Crystal record: Ga2SeI4 (I4/mmm)

This crystal was built from Tl2SeI4 (I4/mmm) by replacing Tl by Ga.

Method
Our DFT code relaxed the cell in r2SCAN, with our DFT code's soft PAW datasets, plane waves to 500 eV, Gaussian smearing of 0.1 eV. That geometry also served for the hybrid HSE06 (our DFT code).

Computing times, on virtual CPUs of a shared AMD EPYC server
Method | k-points | One run
r2SCAN (our DFT code) | 6×6×6 | 62 s on 1 CPU
r2SCAN (VASP) | 6×6×6 | not given
HSE06 (our DFT code) | 3×3×3 | 30 s on 2 CPUs
One run is the wall time to compute the 7-atom cell from scratch, at fixed geometry with those k-points, plus any analysis of its bands, orbitals and charges, which differs between methods.

A machine-learned potential finds that this structure, once disturbed, distorts and gains at least 26 meV per atom. Spin-orbit coupling is left out of the properties listed below, though the crystal holds I. The formation energy's elemental references include the I2 molecule.

Structure
The crystal is tetragonal (I4/mmm). Its primitive cell in POSCAR format:
Ga2SeI4
1.0
-3.9542 3.9542 4.2173
3.9542 -3.9542 4.2173
3.9542 3.9542 -4.2173
Se I Ga
1 4 2
Direct
0 0 0
0.2509 0.2509 0.5018
0.7491 0.7491 0.4982
0.2509 0.7491 0
0.7491 0.2509 0
0.75 0.25 0.5
0.25 0.75 0.5

Properties
Property | Method and value
Band gap (eV) | r2SCAN gives 1.18, HSE06 gives 1.73
Formation energy (eV/atom) | r2SCAN gives −0.236
Volume per atom (Å³) | r2SCAN gives 37.68
Harmonic-mean electron mass (m_e) | r2SCAN gives 0.394

In r2SCAN the gap is indirect; the valence edge is mainly I p and Se p; the conduction edge is mainly Se p and I p. Local-orbital optB88-vdW in the program CP2K disagrees on the formation energy, giving −0.503 eV/atom. LDA in the program GPAW disagrees on the volume per atom, giving 32.63 Å³. M11-L in the program VASP has no result, as it failed a test of convergence.

Stability
At 0 K, PBEsol in the program VASP finds no imaginary vibration at the zone centre, though local-orbital optB88-vdW in the program CP2K finds it unstable, with imaginary vibration at the zone centre (down to 46i cm⁻¹).